Computed properties of V3Pd7 (C2/m)

The starting structure is a calculated one from the Alexandria database (agm003291254). The last r2SCAN run on this cell left a force of 0.07 eV/Å, so it isn't at rest in the electronic state that this run found.

The geometry is from r2SCAN (VASP, 500 eV cutoff) under symmetry constraints. Single-point runs followed with TASK (VASP) and all-electron LDA (VWN) (FLEUR). Values from PBEsol (VASP) follow a separate relaxation.

Computing times, on virtual CPUs of a shared Intel Xeon server
Method | k-points | One run
r2SCAN (VASP) | 8×8×6 | not given
r2SCAN (GPAW) | 8×8×6 | 50 min on 8 CPUs
PBEsol (VASP) | 8×8×6 | not given
LDA (VWN) (FLEUR) | 8×8×6 | not given
TASK (VASP) | 8×8×6 | not given
One run is the wall time to compute the 10-atom cell from scratch, at fixed geometry with those k-points, plus any analysis of its bands, orbitals and charges, which differs between methods.

r2SCAN tends to overstate a metal's moments. TASK is a meta-GGA for band gaps, whose exchange depends strongly on the kinetic energy density, with LDA correlation. The density of states is a broadened average over interpolated bands, and can be 20% or more from the value at the Fermi level itself. The spins were started parallel.

{"space_group": "C2/m (No. 12)", "abc_angstrom": [13.994, 3.899, 5.477], "angles": [90, 101.83, 90], "sites": [["V", "2a", 0, 0, 0], ["V", "4i", 0.1983, 0, 0.6083], ["Pd", "2c", 0, 0, 0.5], ["Pd", "4i", 0.2022, 0, 0.1124], ["Pd", "4i", 0.6055, 0, 0.3127], ["Pd", "4i", 0.4025, 0, 0.1946]]}

In r2SCAN an antiparallel order lies 3 meV per V atom lower.

Method | Formation energy (eV/atom) | Spin moment per atom (μB) | Volume per atom (Å³) | Density of states within 0.4 eV of E_F (states/eV per atom)
r2SCAN | −0.264 | 0.55 | 14.63 | 0.91
PBEsol | −0.230 | 0.32 | 14.03 | 1.08
TASK | n/a | 0.70 | n/a | 0.95
LDA (VWN) | n/a | 0.34 | n/a | 1.18

It has no band gap in r2SCAN, and the states at the Fermi level are mainly V d and Pd d.